SrCaV2O6 (Cmcm)

The starting structure is that of SrCaTi2O6 (Cmcm), with Ti replaced by V.

Method
VASP relaxed the atoms and the lattice in PBE+U, with PBE PAW potentials (O, Ca_pv, V_pv, Sr_sv), a 520 eV cutoff, Gaussian smearing of 0.05 eV, U = 3.25 eV on V d and 4×4×3 k-points along the computed cell's own vectors. r2SCAN was run once at that geometry, with no U, from the same starting spins. The spins are collinear and spin–orbit coupling is left out, so no moment has an orbital part. An atom's moment is the part within a sphere round it, so the atoms' moments needn't add up to the cell's. In a test, such moments on V to Ni lay typically 0.2 to 0.4 μB from measured ordered moments. In a test, a search of spin orders like the one below ended with antiparallel spins for three in four known antiferromagnets, and with parallel ones for seven in eight ferromagnets.

Computing times, on virtual CPUs of a shared server
Method | k-points | Work | Runs | Total CPU time
PBE+U (VASP) | 4×4×3 | 1 cell of 20 atoms, relaxed | 14 | 36 h
r2SCAN (VASP) | 4×4×3 | 1 cell of 20 atoms, fixed geometry | 1 | 5.8 h
A total includes any relaxation, mostly from another method's geometry, and further runs for band edges, spin states, other properties or references, whose cells and meshes can differ.

A machine-learned potential finds that the relaxed structure, once disturbed, distorts and gains about 9 meV per atom or more. The PBE+U formation energy is against the pure elements, each relaxed by the same method but with no U on V. It includes the fitted corrections of Wang et al. (2021) that the Materials Project uses: −0.687 eV for each O and −1.700 eV for each V. In a test on known compounds, such values lay typically 0.05 eV per atom from measured enthalpies, and over 0.18 in one case of ten. It doesn't show whether the crystal is stable against other compounds.

Results
Property | Method and value
Net spin moment of the 20-atom cell | PBE+U gives 0.00 μB, r2SCAN gives 4.00 μB
Formation energy | PBE+U gives −2.912 eV/atom
Volume | PBE+U gives 11.62 Å³ per atom

In PBE+U the state given has antiparallel spins that cancel, and a gap at the computed k-points. Its spins started with sizes of 3 μB on V. The crystal was first relaxed from a start with parallel spins, and two other patterns of signs were then tried at that geometry. The lower lay 180 meV per atom of V below the first state, so it was relaxed in its turn and is the one given. The first had parallel spins, with a net moment of 4.00 μB for this cell. An order that wasn't tried may lie lower. The relaxation kept the symmetry of the atoms and their starting spins. Any distortions of under 0.02 Å were then averaged out. r2SCAN reached another spin state than PBE+U did.

Structure
The crystal is orthorhombic (Cmcm). Its 20-atom cell in fractional coordinates:
a, b, c = 5.463, 5.463, 7.79 Å; α, β, γ = 90°, 90°, 89.33°
O 0.7776 0.7776 0.5
O 0.7776 0.7776 0
O 0.2224 0.2224 0.5
O 0.2224 0.2224 0
O 0.7141 0.2859 0.5378
O 0.2859 0.7141 0.4622
O 0.7141 0.2859 0.9622
O 0.2859 0.7141 0.0378
O 0.4756 0.9538 0.75
O 0.9538 0.4756 0.25
O 0.5244 0.0462 0.25
O 0.0462 0.5244 0.75
Ca 0.4882 0.5118 0.75
Ca 0.5118 0.4882 0.25
V 0.5 0 0.5
V 0 0.5 0.5
V 0.5 0 0
V 0 0.5 0
Sr 0.9914 0.0086 0.75
Sr 0.0086 0.9914 0.25

Spin moments in μB, in the same order of atoms:
PBE+U: 0.00 0.00 0.00 0.00 0.00 0.00 0.00 0.00 0.00 0.00 0.00 0.00 0.00 0.00 0.95 −0.95 −0.95 0.95 0.00 0.00
r2SCAN: −0.04 −0.04 −0.04 −0.04 −0.02 −0.02 −0.02 −0.02 −0.04 −0.04 −0.04 −0.04 0.00 0.00 1.02 1.06 1.06 1.02 0.00 0.00